Computed properties of CsRbPbCl6 (F-43m)

CsRbPbCl6 was derived from Rb2SnCl6 (Fm-3m) by replacing 50% of the Rb by Cs in an ordered pattern, then replacing Sn by Pb.

How was it computed?
The geometry is from PBEsol (VASP, 450 eV cutoff) under symmetry constraints. Single-point runs followed with the hybrid PBE0@PBE (GPAW). Values from the machine-learned potential SevenNet-0 follow a separate relaxation.

Computing times, on virtual CPUs of a shared server
Method | k-points | One run
PBEsol (VASP) | 5×5×5 | not given
rSCAN (VASP) | 5×5×5 | not given
PBE0@PBE (GPAW) | 3×3×3 | 2 min on 4 CPUs
SevenNet-0 | n/a | under 1 s on 1 CPU
One run is the wall time to compute the 9-atom cell from scratch, at fixed geometry with those k-points, plus any analysis of its bands, orbitals and charges, which differs between methods.

Spin-orbit coupling is left out of the properties listed below, though the crystal holds Pb.

Where are the atoms?
The crystal is cubic (F-43m). Its primitive cell in extended XYZ format, in Å:
9
Lattice="0 5.1554 5.1554 5.1554 0 5.1554 5.1554 5.1554 0" pbc="T T T"
Cl 5.155 7.773 5.155
Cl 5.155 5.155 2.538
Cl 5.155 5.155 7.773
Cl 5.155 2.538 5.155
Cl 7.773 5.155 5.155
Cl 2.538 5.155 5.155
Cs 2.578 2.578 2.578
Rb 7.733 7.733 7.733
Pb 0 0 0

What is known of its stability?
At 0 K, local-orbital LDA in the program CP2K finds no imaginary vibration at the zone centre, though SevenNet-0 finds a vibration that is very soft or unstable.

What does the calculation predict?
Property | Method and value
Band gap (eV) | PBEsol gives 1.24, PBE0@PBE gives 3.16
Formation energy (eV/atom) | PBEsol gives −1.378, SevenNet-0 gives −1.415
Volume per atom (Å³) | PBEsol gives 30.45, SevenNet-0 gives 34.10
Bulk modulus (GPa) | SevenNet-0 gives 8
Harmonic-mean electron mass (m_e) | PBEsol gives 0.419

In PBEsol the gap is direct; the valence edge is mainly Cl p; the conduction edge is mainly Cl p and Pb s. Local-orbital LDA in the program CP2K disagrees on the volume per atom, giving 27.57 Å³.